Relaxed structures: Nb2Te3

Films of Nb2Te3 with (010) faces were cut to different thicknesses. Each has the bulk's composition, and bare surfaces. The in-plane lattice was held at the bulk's, and all atoms relaxed.

The (010) surface of Nb2Te3 (C2/m), 3.6 Å film, relaxed in PBEsol:
20
Lattice="12.5645 0 0 -1.8108 10.3488 0 0 0 14.8215" pbc="T T F"
Te 9.757 0.407 4.891
Te 0.996 9.942 4.891
Te 9.378 4.019 5.823
Te 1.376 6.33 5.823
Nb 10.448 1.756 7.108
Nb 0.305 8.592 7.108
Nb 2.93 0.725 7.242
Te 4.732 3 7.21
Te 6.021 7.349 7.21
Nb 7.823 9.624 7.242
Te 0.645 2.174 7.612
Nb 2.447 4.45 7.58
Nb 8.307 5.899 7.58
Te 10.109 8.174 7.612
Nb 7.493 3.418 7.714
Nb 3.261 6.931 7.714
Te 8.563 1.155 8.998
Te 2.19 9.194 8.998
Te 8.184 4.767 9.93
Te 2.57 5.581 9.93

The (010) surface of Nb2Te3 (C2/m), 5.5 Å film, relaxed in PBEsol:
30
Lattice="12.5645 0 0 -1.8108 10.3488 0 0 0 16.6429" pbc="T T F"
Te 4.555 2.56 6.308
Te 9.81 3.948 6.255
Te 0.944 6.401 6.255
Te 6.198 7.789 6.308
Te 11.088 0.121 6.425
Te -0.334 10.228 6.425
Nb 7.535 2.648 6.989
Nb 2.333 4.048 7.01
Nb 8.42 6.301 7.01
Nb 3.219 7.701 6.989
Te 7.808 0.379 8.321
Nb 2.75 1.561 8.321
Nb 10.126 2.019 8.321
Te 0.291 2.882 8.321
Te 6.699 4.751 8.321
Te 4.055 5.598 8.321
Te 10.462 7.467 8.321
Nb 0.627 8.33 8.321
Nb 8.003 8.788 8.321
Te 2.945 9.969 8.321
Nb 2.333 4.048 9.633
Nb 8.42 6.301 9.633
Nb 7.535 2.648 9.654
Nb 3.219 7.701 9.654
Te 11.088 0.121 10.218
Te -0.334 10.228 10.218
Te 4.555 2.56 10.335
Te 6.198 7.789 10.335
Te 9.81 3.948 10.388
Te 0.944 6.401 10.388

The (010) surface of Nb2Te3 (C2/m), 7.3 Å film, relaxed in PBEsol:
40
Lattice="12.5645 0 0 -1.8108 10.3488 0 0 0 18.4644" pbc="T T F"
Te 9.639 0.628 6.043
Te 1.114 9.72 6.043
Te 9.824 4.274 6.095
Te 0.93 6.074 6.095
Te 4.837 2.526 6.588
Te 5.917 7.822 6.588
Nb 7.716 2.718 6.903
Nb 3.038 7.63 6.903
Nb 2.603 4.024 7.006
Nb 8.151 6.325 7.006
Te 0.621 2.586 8.036
Te 10.133 7.763 8.036
Nb 9.996 2.24 8.258
Nb 0.758 8.109 8.258
Nb 3.07 1.328 8.503
Te 6.787 4.752 8.538
Te 3.967 5.597 8.538
Nb 7.684 9.021 8.503
Te 7.624 0.725 8.696
Te 3.13 9.623 8.696
Te 10.318 4.449 9.769
Te 0.436 5.9 9.769
Te 11.154 0.423 9.926
Te -0.401 9.926 9.926
Nb 2.307 3.846 9.962
Nb 8.446 6.503 9.962
Nb 7.946 2.934 10.206
Nb 2.808 7.414 10.206
Te 4.756 2.588 10.428
Te 5.998 7.761 10.428
Nb 2.774 1.15 11.458
Nb 7.98 9.198 11.458
Nb 10.226 2.456 11.561
Nb 0.528 7.893 11.561
Te 0.54 2.648 11.876
Te 10.213 7.701 11.876
Te 8.117 0.9 12.37
Te 8.302 4.546 12.421
Te 2.452 5.803 12.421
Te 2.636 9.449 12.37
